Relaxed structures: TaPtCu4

In TaPtCu4, every Pt atom was replaced by Rh, Pd or Ir. Each began in the structure of TaPtCu4, and the atoms and the lattice relaxed within its symmetry.

TaPtCu4 (F-43m), relaxed in LDA (GPAW):
{"group": "F-43m", "cell": {"a": 6.66}, "sites": [["Cu", "16e", 0.1249, 0.1249, 0.6249], ["Pt", "4c", 0.25, 0.25, 0.25], ["Ta", "4a", 0, 0, 0]]}

TaPtCu4 (F-43m), relaxed in TM (VASP):
{"group": "F-43m", "cell": {"a": 6.722}, "sites": [["Cu", "16e", 0.1249, 0.1249, 0.6249], ["Pt", "4c", 0.25, 0.25, 0.25], ["Ta", "4a", 0, 0, 0]]}

TaPtCu4 (F-43m), relaxed in BLYP (SIESTA):
{"group": "F-43m", "cell": {"a": 6.906}, "sites": [["Cu", "16e", 0.125, 0.125, 0.625], ["Pt", "4c", 0.25, 0.25, 0.25], ["Ta", "4a", 0, 0, 0]]}

TaRhCu4 (F-43m), relaxed in LDA (GPAW):
{"group": "F-43m", "cell": {"a": 6.63}, "sites": [["Cu", "16e", 0.1247, 0.1247, 0.6247], ["Rh", "4c", 0.25, 0.25, 0.25], ["Ta", "4a", 0, 0, 0]]}

TaPdCu4 (F-43m), relaxed in LDA (GPAW):
{"group": "F-43m", "cell": {"a": 6.66}, "sites": [["Cu", "16e", 0.1248, 0.1248, 0.6248], ["Pd", "4c", 0.25, 0.25, 0.25], ["Ta", "4a", 0, 0, 0]]}

TaPdCu4 (F-43m), relaxed in BLYP (SIESTA):
{"group": "F-43m", "cell": {"a": 6.912}, "sites": [["Cu", "16e", 0.1249, 0.1249, 0.6249], ["Pd", "4c", 0.25, 0.25, 0.25], ["Ta", "4a", 0, 0, 0]]}

TaIrCu4 (F-43m), relaxed in LDA (GPAW):
{"group": "F-43m", "cell": {"a": 6.627}, "sites": [["Cu", "16e", 0.1247, 0.1247, 0.6247], ["Ir", "4c", 0.25, 0.25, 0.25], ["Ta", "4a", 0, 0, 0]]}

TaIrCu4 (F-43m), relaxed in TM (VASP):
{"group": "F-43m", "cell": {"a": 6.689}, "sites": [["Cu", "16e", 0.1246, 0.1246, 0.6246], ["Ir", "4c", 0.25, 0.25, 0.25], ["Ta", "4a", 0, 0, 0]]}

TaIrCu4 (F-43m), relaxed in BLYP (SIESTA):
{"group": "F-43m", "cell": {"a": 6.861}, "sites": [["Cu", "16e", 0.1247, 0.1247, 0.6247], ["Ir", "4c", 0.25, 0.25, 0.25], ["Ta", "4a", 0, 0, 0]]}
